Hf5WCo4 (P4/mmm)

Hf5WCo4 was modelled from Hf5MoRu4 (P4/mmm) by replacing Ru by Co, then replacing Mo by W.

r2SCAN: meta-GGA DFT (our DFT code), gave the structure
HSE06: hybrid DFT (our DFT code), relaxed for itself
PBEsol: plane-wave DFT (our DFT code), relaxed for itself
PET-OMat-S: machine-learned potential, relaxed for itself

Computing times, on virtual CPUs of a shared AMD EPYC server
Method | k-points | One run
r2SCAN (our DFT code) | 10×10×2 | 95 s on 2 CPUs
r2SCAN (GPAW) | 10×10×2 | not given
PBEsol (our DFT code) | 10×10×2 | 1.7 min on 1 CPU
MS-PBEl (VASP) | 10×10×2 | not given
r2SCAN (our DFT code, second run) | 10×10×2 | 76 s on 1 CPU
HSE06 (our DFT code) | 10×10×2 | 73 s on 16 CPUs
PET-OMat-S | n/a | under 1 s on 1 CPU
PBEsol+DMFT (w2dynamics) | 12×12×2 | not given
One run is the wall time to compute the 10-atom cell from scratch, at fixed geometry with those k-points, plus any analysis of its bands, orbitals and charges, which differs between methods. DMFT's k-points and times are for primitive cells, which can have fewer atoms, and one run covers its bands and all the iterations of its loop.

r2SCAN tends to overstate a metal's moments. HSE06 tends to make a metal's bands too wide and its moments too large, so a GGA is often nearer to measurement. The density of states is a broadened average over interpolated bands, and can be 20% or more from the value at the Fermi level itself. The spins were started parallel, and another order may lie lower.

data_Hf5WCo4
_symmetry_space_group_name_H-M 'P4/mmm'
_symmetry_Int_Tables_number 123
_cell_length_a 3.192
_cell_length_b 3.192
_cell_length_c 16.126
_cell_angle_alpha 90
_cell_angle_beta 90
_cell_angle_gamma 90
loop_
_atom_site_label
_atom_site_fract_x
_atom_site_fract_y
_atom_site_fract_z
W1 0.5 0.5 0.5
Co1 0.5 0.5 0.0971
Co2 0.5 0.5 0.2911
Hf1 0 0 0
Hf2 0 0 0.1959
Hf3 0 0 0.3932

Property | r2SCAN | HSE06 | PBEsol | PET-OMat-S
Formation energy (eV/atom) | −0.293 | −0.386 | −0.277 | −0.295
Spin moment per atom (μB) | 0.34 | 0.34 | 0.15 | n/a
Volume per atom (Å³) | 16.43 | 16.93 | 15.70 | 16.30
Bulk modulus (GPa) | n/a | n/a | n/a | 153
Density of states at E_F (states/eV per atom) | 0.55 | 0.44 | 0.90 | n/a

It has no band gap in r2SCAN. It has none in HSE06 either. Dynamical mean-field theory (PBEsol+DMFT in w2dynamics; U = 7.3 eV and J = 0.88 eV on Co d) describes the paramagnet at 600 K. Such results depend on U and J. The paramagnet is a Fermi liquid. It has a mass enhancement of 1.6 and no large unscreened d moment.

At 0 K, PET-OMat-S finds no imaginary vibration in a supercell of 40 atoms.